Relaxed structures: TaV2W3

One point defect at a time was put into TaV2W3: V vacancy; C interstitial. The perfect cell has 24 atoms. Its lattice was held, and the atoms relaxed.

TaV2W3 (P4/mmm), relaxed in r2SCAN+SOC:
{"group": "P4/mmm", "cell": {"a": 3.122, "c": 9.378}, "sites": [["Ta", "1a", 0, 0, 0], ["V", "2g", 0, 0, 0.3376], ["W", "1d", 0.5, 0.5, 0.5], ["W", "2h", 0.5, 0.5, 0.1783]]}

A neutral V vacancy in TaV2W3 (P4/mmm), 24-atom cell, relaxed in r2SCAN:
{"group": "I4mm", "cell": {"a": 6.247, "c": 18.752}, "sites": [["Ta", "2a", 0, 0, 0.0001], ["Ta", "2a", 0, 0, 0.4989], ["Ta", "4b", 0, 0.5, 0.001], ["V", "2a", 0, 0, 0.3305], ["V", "2a", 0, 0, 0.6689], ["V", "2a", 0, 0, 0.8318], ["V", "4b", 0, 0.5, 0.1689], ["V", "4b", 0, 0.5, 0.3303], ["W", "8c", 0.2454, 0.2454, 0.2483], ["W", "8c", 0.2482, 0.2482, 0.0911], ["W", "8c", 0.2494, 0.2494, 0.9107]]}

A neutral V vacancy in TaV2W3 (P4/mmm), 24-atom cell, relaxed in PBEsol:
{"group": "I4mm", "cell": {"a": 6.21, "c": 18.645}, "sites": [["Ta", "2a", 0, 0, 0.0003], ["Ta", "2a", 0, 0, 0.4992], ["Ta", "4b", 0, 0.5, 0.0009], ["V", "2a", 0, 0, 0.3305], ["V", "2a", 0, 0, 0.6691], ["V", "2a", 0, 0, 0.8316], ["V", "4b", 0, 0.5, 0.1689], ["V", "4b", 0, 0.5, 0.3303], ["W", "8c", 0.2457, 0.2457, 0.2484], ["W", "8c", 0.2484, 0.2484, 0.0909], ["W", "8c", 0.2494, 0.2494, 0.9107]]}

A neutral V vacancy in TaV2W3 (P4/mmm), 24-atom cell, relaxed in r2SCAN+SOC:
{"group": "I4mm", "cell": {"a": 6.243, "c": 18.755}, "sites": [["Ta", "2a", 0, 0, 0], ["Ta", "2a", 0, 0, 0.499], ["Ta", "4b", 0, 0.5, 0.001], ["V", "2a", 0, 0, 0.3304], ["V", "2a", 0, 0, 0.669], ["V", "2a", 0, 0, 0.8317], ["V", "4b", 0, 0.5, 0.169], ["V", "4b", 0, 0.5, 0.3303], ["W", "8c", 0.2455, 0.2455, 0.2483], ["W", "8c", 0.248, 0.248, 0.0912], ["W", "8c", 0.2495, 0.2495, 0.9106]]}

A neutral C interstitial in TaV2W3 (P4/mmm), 24-atom cell, relaxed in r2SCAN:
{"group": "Imm2", "cell": {"a": 6.247, "b": 6.247, "c": 18.752}, "sites": [["C", "2b", 0, 0.5, 0.8364], ["Ta", "4d", 0, 0.2488, 0.0063], ["Ta", "4d", 0, 0.2503, 0.5074], ["V", "4d", 0, 0.2023, 0.8372], ["V", "4d", 0, 0.2484, 0.6747], ["V", "4d", 0, 0.2503, 0.1738], ["V", "4d", 0, 0.2529, 0.3377], ["W", "4c", 0.2428, 0.5, 0.2535], ["W", "4c", 0.2439, 0.5, 0.4203], ["W", "4c", 0.2475, 0.5, 0.916], ["W", "4c", 0.2479, 0.5, 0.7571], ["W", "4c", 0.2495, 0, 0.0961], ["W", "4c", 0.2499, 0.5, 0.094]]}

A neutral C interstitial in TaV2W3 (P4/mmm), 24-atom cell, relaxed in PBEsol:
{"group": "Imm2", "cell": {"a": 6.21, "b": 6.21, "c": 18.645}, "sites": [["C", "2b", 0, 0.5, 0.8364], ["Ta", "4d", 0, 0.2489, 0.0063], ["Ta", "4d", 0, 0.2502, 0.5075], ["V", "4d", 0, 0.2022, 0.8372], ["V", "4d", 0, 0.2482, 0.6749], ["V", "4d", 0, 0.2503, 0.1738], ["V", "4d", 0, 0.2532, 0.3376], ["W", "4c", 0.2426, 0.5, 0.2534], ["W", "4c", 0.2436, 0.5, 0.4204], ["W", "4c", 0.2476, 0.5, 0.9161], ["W", "4c", 0.2479, 0.5, 0.7571], ["W", "4c", 0.2495, 0, 0.096], ["W", "4c", 0.2499, 0.5, 0.0939]]}

A neutral C interstitial in TaV2W3 (P4/mmm), 24-atom cell, relaxed in r2SCAN+SOC:
{"group": "Imm2", "cell": {"a": 6.243, "b": 6.243, "c": 18.755}, "sites": [["C", "2b", 0, 0.5, 0.8363], ["Ta", "4d", 0, 0.2488, 0.0063], ["Ta", "4d", 0, 0.2501, 0.5074], ["V", "4d", 0, 0.2022, 0.8371], ["V", "4d", 0, 0.2483, 0.6748], ["V", "4d", 0, 0.2502, 0.1738], ["V", "4d", 0, 0.2531, 0.3376], ["W", "4c", 0.2427, 0.5, 0.2535], ["W", "4c", 0.2438, 0.5, 0.4203], ["W", "4c", 0.2475, 0.5, 0.9159], ["W", "4c", 0.2479, 0.5, 0.7571], ["W", "4c", 0.2497, 0, 0.0962], ["W", "4c", 0.2499, 0.5, 0.0941]]}
